Relaxed structures: Ag

The crystal structure of Ag was changed from hcp to fcc, bcc or P63/mmc. The composition was held, and the atoms and the lattice relaxed within each structure's symmetry.

Ag (Im-3m), unstable to distortion according to a learned potential, relaxed in LDA (VASP):
{"group": "Im-3m", "cell": {"a": 3.184}, "sites": [["Ag", "2a", 0, 0, 0]]}
